Relaxed structures: NiSnSb

In NiSnSb, every Ni atom was replaced by Cu, Pt or Au. Each began in the structure of NiSnSb, and the atoms and the lattice relaxed within its symmetry.

NiSnSb (Pmn21), relaxed in LDA (SIESTA):
{"group": "Pmn2_1", "cell": {"a": 3.379, "b": 5.509, "c": 6.428}, "sites": [["Ni", "2a", 0, 0.2401, 0.0005], ["Sb", "2a", 0, 0.0537, 0.6432], ["Sn", "2a", 0, 0.4552, 0.3511]]}

CuSnSb (Pmn21), relaxed in PBEsol (our DFT code):
{"group": "Pmn2_1", "cell": {"a": 3.973, "b": 5.113, "c": 6.549}, "sites": [["Cu", "2a", 0, 0.2368, 0.9999], ["Sb", "2a", 0, 0.0343, 0.6432], ["Sn", "2a", 0, 0.4716, 0.3518]]}

CuSnSb (Pmn21), relaxed in r2SCAN+rVV10 (our DFT code):
{"group": "Pmn2_1", "cell": {"a": 3.997, "b": 5.122, "c": 6.563}, "sites": [["Cu", "2a", 0, 0.2369, 0.9998], ["Sb", "2a", 0, 0.0351, 0.6421], ["Sn", "2a", 0, 0.4708, 0.3529]]}

CuSnSb (Pmn21), relaxed in LDA (SIESTA):
{"group": "Pmn2_1", "cell": {"a": 3.946, "b": 5.091, "c": 6.543}, "sites": [["Cu", "2a", 0, 0.238, 0.0003], ["Sb", "2a", 0, 0.0366, 0.6431], ["Sn", "2a", 0, 0.4709, 0.3514]]}

PtSnSb (Pmn21), relaxed in PBEsol (our DFT code):
{"group": "Pmn2_1", "cell": {"a": 3.773, "b": 5.488, "c": 6.701}, "sites": [["Pt", "2a", 0, 0.242, 0.0011], ["Sb", "2a", 0, 0.056, 0.636], ["Sn", "2a", 0, 0.4549, 0.3577]]}

PtSnSb (Pmn21), relaxed in r2SCAN+rVV10 (our DFT code):
{"group": "Pmn2_1", "cell": {"a": 3.778, "b": 5.503, "c": 6.709}, "sites": [["Pt", "2a", 0, 0.2428, 0.0008], ["Sb", "2a", 0, 0.0558, 0.6354], ["Sn", "2a", 0, 0.4536, 0.3586]]}

PtSnSb (Pmn21), relaxed in LDA (SIESTA):
{"group": "Pmn2_1", "cell": {"a": 3.651, "b": 5.611, "c": 6.702}, "sites": [["Pt", "2a", 0, 0.2438, 0.0015], ["Sb", "2a", 0, 0.0621, 0.6355], ["Sn", "2a", 0, 0.4498, 0.3578]]}

AuSnSb (Pmn21), relaxed in PBEsol (our DFT code):
{"group": "Pmn2_1", "cell": {"a": 4.238, "b": 5.31, "c": 6.742}, "sites": [["Au", "2a", 0, 0.2467, 0.9998], ["Sb", "2a", 0, 0.0404, 0.6313], ["Sn", "2a", 0, 0.467, 0.3637]]}

AuSnSb (Pmn21), relaxed in r2SCAN+rVV10 (our DFT code):
{"group": "Pmn2_1", "cell": {"a": 4.232, "b": 5.346, "c": 6.741}, "sites": [["Au", "2a", 0, 0.2488, 0.9993], ["Sb", "2a", 0, 0.0407, 0.6305], ["Sn", "2a", 0, 0.4642, 0.365]]}

AuSnSb (Pmn21), relaxed in LDA (SIESTA):
{"group": "Pmn2_1", "cell": {"a": 4.216, "b": 5.301, "c": 6.75}, "sites": [["Au", "2a", 0, 0.2486, 0.0004], ["Sb", "2a", 0, 0.0432, 0.6311], ["Sn", "2a", 0, 0.4659, 0.3634]]}

AuSnSb (Pmn21), held on the lattice of NiSnSb, relaxed in r2SCAN (our DFT code):
{"group": "Pmn2_1", "cell": {"a": 3.503, "b": 5.469, "c": 6.505}, "sites": [["Au", "2a", 0, 0.2523, 0.9989], ["Sb", "2a", 0, 0.0666, 0.6354], ["Sn", "2a", 0, 0.4365, 0.3605]]}

AuSnSb (Pmn21), held on the lattice of NiSnSb, relaxed in PBEsol (our DFT code):
{"group": "Pmn2_1", "cell": {"a": 3.431, "b": 5.488, "c": 6.461}, "sites": [["Au", "2a", 0, 0.2496, 0.0003], ["Sb", "2a", 0, 0.0725, 0.6356], ["Sn", "2a", 0, 0.4372, 0.3589]]}

AuSnSb (Pmn21), held on the lattice of NiSnSb, relaxed in r2SCAN+rVV10 (our DFT code):
{"group": "Pmn2_1", "cell": {"a": 3.471, "b": 5.467, "c": 6.481}, "sites": [["Au", "2a", 0, 0.2523, 0.9989], ["Sb", "2a", 0, 0.0679, 0.6356], ["Sn", "2a", 0, 0.4357, 0.3603]]}

AuSnSb (Pmn21), held on the lattice of NiSnSb, relaxed in LDA (SIESTA):
{"group": "Pmn2_1", "cell": {"a": 3.363, "b": 5.538, "c": 6.423}, "sites": [["Au", "2a", 0, 0.2515, 0.0002], ["Sb", "2a", 0, 0.0746, 0.6352], ["Sn", "2a", 0, 0.4334, 0.3594]]}
